Computed properties of K2TiN2 (P-3m1)

K2TiN2 was derived from Li2TiN2 (P-3m1) by replacing Li by Cu, then replacing Cu by K.

How was it computed?
We optimised the atoms and lattice with plane-wave r2SCAN in our DFT code, keeping the symmetry. For comparison we relaxed it with the hybrid HSE06 (our DFT code) and PBEsol (our DFT code).

Computing times, on virtual CPUs of a shared AMD EPYC server
Method | k-points | One run
r2SCAN (our DFT code) | 13×13×5 | 34 s on 1 CPU
PBEsol (our DFT code) | 13×13×5 | 24 s on 1 CPU
r2SCAN+SOC (our DFT code) | 13×13×5 | 58 s on 1 CPU
HSE06 (our DFT code) | 12×12×5 | 27 s on 6 CPUs
HISS (our DFT code) | 12×12×5 | 32 s on 6 CPUs
RPA@r2SCAN (VASP) | n/a | not given
One run is the wall time to compute the 5-atom cell from scratch, at fixed geometry with those k-points, plus any analysis of its bands, orbitals and charges, which differs between methods. The RPA's time for a cell covers about twenty starts of its program, on the primitive cell and several k-meshes, which count as one run.

The cell's proportions changed by 57% as it relaxed. A machine-learned potential finds that this structure, once disturbed, distorts and gains at least 9 meV per atom. HSE06 tends to make a metal's bands too wide and its moments too large, so a GGA is often nearer to measurement. The density of states is a broadened average over interpolated bands, and can be 20% or more from the value at the Fermi level itself.

Where are the atoms?
The crystal is trigonal (P-3m1). Its primitive cell in JSON:
{"lattice_angstrom": [[3.1749, 0.0, 0.0], [-1.5874, 2.7495, 0.0], [0.0, 0.0, 10.5888]], "species": ["K", "K", "N", "N", "Ti"], "fractional": [[0.3333, 0.6667, 0.2738], [0.6667, 0.3333, 0.7262], [0.3333, 0.6667, 0.8999], [0.6667, 0.3333, 0.1001], [0.0, 0.0, 0.0]]}

What does the calculation predict?
Method | Formation energy (eV/atom) | Volume per atom (Å³) | Density of states at E_F (states/eV per atom) | Highest phonon at Γ (cm⁻¹)
r2SCAN | −0.535 | 18.49 | 0.46 | n/a
HSE06 | −0.348 | 18.49 | 0.35 | n/a
PBEsol | −0.481 | 17.94 | 0.44 | 567

It has no band gap in r2SCAN, and the states at the Fermi level are mainly N p. It has none in HSE06 or HISS either. GAM in the program VASP disagrees on the formation energy, giving 0.041 eV/atom. Local-orbital LDA in the program CP2K disagrees on the formation energy, giving −0.759 eV/atom.

What is known of its stability?
At 0 K, r2SCAN finds almost no stiffness against one strain, though local-orbital LDA in the program CP2K finds no imaginary vibration at the zone centre. The RPA's numerical error is about 5 meV per atom in a crystal with a clear gap and 15 in one without, or at times three times that, so it doesn't resolve smaller differences. In RPA@r2SCAN (VASP), at the r2SCAN geometry, this crystal's formation energy from the elements is −0.383 eV/atom.